Relaxed structures: ZrS

Shear strain was applied to ZrS between [100] and [001]. The strain is the decrease of the right angle between them, in hundredths of a radian. Only the atoms relaxed in the strained cells.

ZrS (P4/nmm), relaxed in AM05 (VASP):
{"group": "P4/nmm", "origin": 2, "cell": {"a": 3.568, "c": 5.423}, "sites": [["S", "2c", 0.25, 0.25, 0.299], ["Zr", "2c", 0.25, 0.25, 0.8102]]}

ZrS (P4/nmm), relaxed in PBE (CP2K):
{"group": "P4/nmm", "origin": 2, "cell": {"a": 3.598, "c": 5.522}, "sites": [["S", "2c", 0.25, 0.25, 0.2982], ["Zr", "2c", 0.25, 0.25, 0.8127]]}

ZrS (P4/nmm), +2.25% shear strain between [100] and [001], relaxed in PBEsol (our DFT code):
{"group": "P2_1/m", "cell": {"a": 3.574, "b": 3.574, "c": 5.412, "beta": 91.29}, "sites": [["S", "2e", 0.2611, 0.75, 0.2978], ["Zr", "2e", 0.2397, 0.75, 0.8086]]}

ZrS (P4/nmm), +2.25% shear strain between [100] and [001], relaxed in AM05 (VASP):
{"group": "P2_1/m", "cell": {"a": 3.568, "b": 3.568, "c": 5.424, "beta": 91.29}, "sites": [["S", "2e", 0.2622, 0.75, 0.2988], ["Zr", "2e", 0.2383, 0.75, 0.81]]}

ZrS (P4/nmm), +2.25% shear strain between [100] and [001], relaxed in r2SCAN (our DFT code) (doubtful: the cells may differ in a second way, such as a distortion that only some of them made, so their differences needn't come from the stated change):
{"group": "P2_1/m", "cell": {"a": 3.601, "b": 3.601, "c": 5.549, "beta": 91.29}, "sites": [["S", "2e", 0.227, 0.75, 0.2998], ["Zr", "2e", 0.2868, 0.75, 0.8142]]}

ZrS (P4/nmm), +2.25% shear strain between [100] and [001], relaxed in PBE (CP2K) (doubtful: the cells may differ in a second way, such as a distortion that only some of them made, so their differences needn't come from the stated change):
{"group": "P2_1/m", "cell": {"a": 3.598, "b": 3.598, "c": 5.522, "beta": 91.29}, "sites": [["S", "2e", 0.2296, 0.75, 0.3006], ["Zr", "2e", 0.2822, 0.75, 0.8134]]}

ZrS (P4/nmm), +4.5% shear strain between [100] and [001], relaxed in PBEsol (our DFT code):
{"group": "P2_1/m", "cell": {"a": 3.575, "b": 3.574, "c": 5.413, "beta": 92.58}, "sites": [["S", "2e", 0.2635, 0.75, 0.2973], ["Zr", "2e", 0.2394, 0.75, 0.8082]]}

ZrS (P4/nmm), +4.5% shear strain between [100] and [001], relaxed in AM05 (VASP):
{"group": "P2_1/m", "cell": {"a": 3.569, "b": 3.568, "c": 5.425, "beta": 92.58}, "sites": [["S", "2e", 0.2636, 0.75, 0.2982], ["Zr", "2e", 0.2395, 0.75, 0.8096]]}

ZrS (P4/nmm), +4.5% shear strain between [100] and [001], relaxed in r2SCAN (our DFT code) (doubtful: the cells may differ in a second way, such as a distortion that only some of them made, so their differences needn't come from the stated change):
{"group": "P2_1/m", "cell": {"a": 3.602, "b": 3.601, "c": 5.55, "beta": 92.58}, "sites": [["S", "2e", 0.2304, 0.75, 0.2993], ["Zr", "2e", 0.2846, 0.75, 0.8142]]}

ZrS (P4/nmm), +4.5% shear strain between [100] and [001], relaxed in PBE (CP2K) (doubtful: the cells may differ in a second way, such as a distortion that only some of them made, so their differences needn't come from the stated change):
{"group": "P2_1/m", "cell": {"a": 3.599, "b": 3.598, "c": 5.523, "beta": 92.58}, "sites": [["S", "2e", 0.2325, 0.75, 0.3004], ["Zr", "2e", 0.2816, 0.75, 0.8134]]}

ZrS (P4/nmm), +6.75% shear strain between [100] and [001], relaxed in PBEsol (our DFT code):
{"group": "P2_1/m", "cell": {"a": 3.576, "b": 3.574, "c": 5.415, "beta": 93.87}, "sites": [["S", "2e", 0.2662, 0.75, 0.2967], ["Zr", "2e", 0.2389, 0.75, 0.8077]]}

ZrS (P4/nmm), +6.75% shear strain between [100] and [001], relaxed in AM05 (VASP):
{"group": "P2_1/m", "cell": {"a": 3.57, "b": 3.568, "c": 5.426, "beta": 93.87}, "sites": [["S", "2e", 0.266, 0.75, 0.2976], ["Zr", "2e", 0.2394, 0.75, 0.8092]]}

ZrS (P4/nmm), +6.75% shear strain between [100] and [001], relaxed in r2SCAN (our DFT code) (doubtful: the cells may differ in a second way, such as a distortion that only some of them made, so their differences needn't come from the stated change):
{"group": "P2_1/m", "cell": {"a": 3.603, "b": 3.601, "c": 5.551, "beta": 93.87}, "sites": [["S", "2e", 0.2339, 0.75, 0.2987], ["Zr", "2e", 0.283, 0.75, 0.8137]]}

ZrS (P4/nmm), +6.75% shear strain between [100] and [001], relaxed in PBE (CP2K) (doubtful: the cells may differ in a second way, such as a distortion that only some of them made, so their differences needn't come from the stated change):
{"group": "P2_1/m", "cell": {"a": 3.6, "b": 3.598, "c": 5.524, "beta": 93.87}, "sites": [["S", "2e", 0.2361, 0.75, 0.2998], ["Zr", "2e", 0.2798, 0.75, 0.8133]]}
